Mn3Mg3Se2Te4 (Cm)

This crystal was derived from Cd3Hg3Se2Te4 (Cm; itself made from CdTe by substitution) by replacing Hg by Mg, then replacing Cd by Mn.

How was it computed?
Structure relaxed by PBEsol in the program VASP. Also run on that structure: the hybrid HSE06 (VASP). Relaxed separately: the machine-learned potential SevenNet-l3i5.

Computing times, on virtual CPUs of a shared Intel Xeon server
Method | k-points | One run
PBEsol (VASP) | 6×6×3 | 5.8 min on 8 CPUs
r2SCAN (VASP) | 6×6×3 | 12 min on 16 CPUs
HSE06 (VASP) | 3×3×2 | 15 min on 16 CPUs
SevenNet-l3i5 | n/a | under 1 s on 1 CPU
One run is the wall time to compute the 12-atom cell from scratch, at fixed geometry with those k-points, plus any analysis of its bands, orbitals and charges, which differs between methods.

Spin-orbit coupling is left out of the properties listed below, though the crystal holds Te. The formation energy's elemental references include antiferromagnetic fcc Mn. The spins were started parallel, and another order may lie lower.

Where are the atoms?
The crystal is monoclinic (Cm). Its primitive cell in POSCAR format:
Mn3Mg3Se2Te4
1.0
0 -4.4084 0
-8.0707 2.2042 -0.0341
2.7531 0 -9.9511
Se Mn Te Mg
2 3 4 3
Direct
0.6473 0.2946 0.6861
0.6011 0.2021 0.0741
0.112 0.2239 0.2016
0.0687 0.1374 0.6142
0.7103 0.4206 0.9373
0.3096 0.6193 0.0039
0.2557 0.5115 0.4035
0.9942 0.9885 0.3464
0.9385 0.877 0.7338
0.4538 0.9076 0.8999
0.3879 0.7759 0.279
0.7708 0.5417 0.5702

What is known of its stability?
At 0 K, SevenNet-l3i5 finds no imaginary vibration in a supercell of 24 atoms.

What does the calculation predict?
Property | PBEsol | HSE06 | SevenNet-l3i5
Band gap (eV) | 0.60 | 2.45 | n/a
Formation energy (eV/atom) | −0.456 | n/a | −0.602
Spin moment per atom (μB) | 1.25 | 1.25 | n/a
Volume per atom (Å³) | 29.54 | n/a | 30.77
Bulk modulus (GPa) | n/a | n/a | 38

In PBEsol the valence edge is mainly Mn d and Te p; the conduction edge is mainly Mn d.